Relaxed structures: Ba2SiO4

In Ba2SiO4 at 6 GPa, every Si atom was replaced by Ge or Sn. Each began in the structure of Ba2SiO4, and the atoms and the lattice relaxed at 6 GPa within its symmetry.

Ba2GeO4 (Pnma), at 6 GPa, relaxed in PBEsol:
{"group": "Pnma", "cell": {"a": 7.436, "b": 5.716, "c": 10.137}, "sites": [["Ba", "4c", 0.011, 0.75, 0.693], ["Ba", "4c", 0.1488, 0.25, 0.9167], ["Ge", "4c", 0.2223, 0.25, 0.5778], ["O", "4c", 0.0126, 0.75, 0.4134], ["O", "4c", 0.1873, 0.75, 0.9163], ["O", "8d", 0.1854, 0.0001, 0.1506]]}

Ba2SnO4 (Pnma), at 6 GPa, relaxed in PBEsol:
{"group": "Pnma", "cell": {"a": 7.598, "b": 5.914, "c": 10.52}, "sites": [["Ba", "4c", 0.0081, 0.75, 0.7002], ["Ba", "4c", 0.1351, 0.25, 0.9319], ["O", "4c", 0.0474, 0.75, 0.4273], ["O", "4c", 0.1797, 0.75, 0.9092], ["O", "8d", 0.1843, 0.0133, 0.1522], ["Sn", "4c", 0.2063, 0.25, 0.5765]]}
